Relaxed structures: Sn5Zn2Se3Te4

In Sn5Zn2Se3Te4, every Zn atom was replaced by Mg, Cd or Hg. Each began in the structure of Sn5Zn2Se3Te4, and the atoms and the lattice relaxed within its symmetry.

Sn5Cd2Se3Te4 (Imm2), held on the lattice of Sn5Zn2Se3Te4, relaxed in PBEsol (VASP):
{"group": "Imm2", "cell": {"a": 4.169, "b": 6.08, "c": 29.53}, "sites": [["Cd", "2b", 0, 0.5, 0.1423], ["Cd", "2b", 0, 0.5, 0.5749], ["Se", "2a", 0, 0, 0.0081], ["Se", "2a", 0, 0, 0.1393], ["Se", "2a", 0, 0, 0.2805], ["Sn", "2b", 0, 0.5, 0.0005], ["Sn", "2b", 0, 0.5, 0.2863], ["Sn", "2b", 0, 0.5, 0.4386], ["Sn", "2b", 0, 0.5, 0.7083], ["Sn", "2b", 0, 0.5, 0.8485], ["Te", "2a", 0, 0, 0.4262], ["Te", "2a", 0, 0, 0.5755], ["Te", "2a", 0, 0, 0.71], ["Te", "2a", 0, 0, 0.8611]]}
